Monoclinic CoAgCu4 from first principles

CoAgCu4 was built from NiCu2 (Cmcm) by replacing Ni by Ag, then making a 2 + 2 superlattice of Ag and Co (001) planes ({0001} on the underlying hexagonal axes).

PBEsol: plane-wave DFT (our DFT code), gave the structure
HSE06: hybrid DFT (our DFT code), at the PBEsol geometry
MACE-MPA-0: machine-learned potential, relaxed for itself
r2SCAN: meta-GGA DFT (VASP), at the PBEsol geometry

Computing times, on virtual CPUs of a shared Intel Xeon server
Method | k-points | One run
PBEsol (our DFT code) | 8×8×4 | 2.3 min on 2 CPUs
r2SCAN (VASP) | 8×8×4 | not given
HSE06 (our DFT code) | 8×8×4 | 3.5 min on 16 CPUs
HISS (our DFT code) | 8×8×4 | 3.4 min on 16 CPUs
MACE-MPA-0 | n/a | under 1 s on 1 CPU
PBEsol+DMFT (w2dynamics) | 8×8×4 | not given
One run is the wall time to compute the 12-atom cell from scratch, at fixed geometry with those k-points, plus any analysis of its bands, orbitals and charges, which differs between methods. DMFT's k-points and times are for primitive cells, which can have fewer atoms, and one run covers its bands and all the iterations of its loop.

HSE06 tends to make a metal's bands too wide and its moments too large, so a GGA is often nearer to measurement. The density of states is a broadened average over interpolated bands, and can be 20% or more from the value at the Fermi level itself. Bulk CoAgCu4 (2 + 2 superlattice) was computed with parallel spins. At its relaxed geometry under PBEsol, the lower of two antiparallel starts ends within 15 meV per magnetic atom, so the true order is left open.

data_CoAgCu4
_symmetry_space_group_name_H-M 'C2/m'
_symmetry_Int_Tables_number 12
_cell_length_a 4.444
_cell_length_b 7.755
_cell_length_c 8.475
_cell_angle_alpha 90
_cell_angle_beta 90.21
_cell_angle_gamma 90
loop_
_atom_site_label
_atom_site_fract_x
_atom_site_fract_y
_atom_site_fract_z
Co1 0.8495 0 0.1092
Ag1 0.1875 0 0.3723
Cu1 0.3491 0.1693 0.1199
Cu2 0.185 0.3317 0.3639

Property | Method and value
Formation energy (eV/atom) | PBEsol gives 0.181, MACE-MPA-0 gives 0.171
Spin moment per atom (μB) | PBEsol gives 0.26, HSE06 gives 0.33, r2SCAN gives 0.31
Volume per atom (Å³) | PBEsol gives 12.17, MACE-MPA-0 gives 12.96
Bulk modulus (GPa) | MACE-MPA-0 gives 122
Density of states within 0.4 eV of E_F (states/eV per atom) | PBEsol gives 0.68, HSE06 gives 0.27, r2SCAN gives 0.42

It has no band gap in PBEsol. It has none in HSE06 or HISS either. Dynamical mean-field theory (PBEsol+DMFT in w2dynamics; U = 7.3 eV and J = 0.88 eV on Co d) describes the paramagnet at 600 K. Such results depend on U and J. The paramagnet is a metal whose quasiparticles are damped, so its mass enhancement is rough. It has a mass enhancement of 2.7 and unscreened d moments of up to 1.1 μB.

At 0 K, MACE-MPA-0 finds no imaginary vibration in a supercell of 48 atoms. In PBEsol it is unstable against its elements.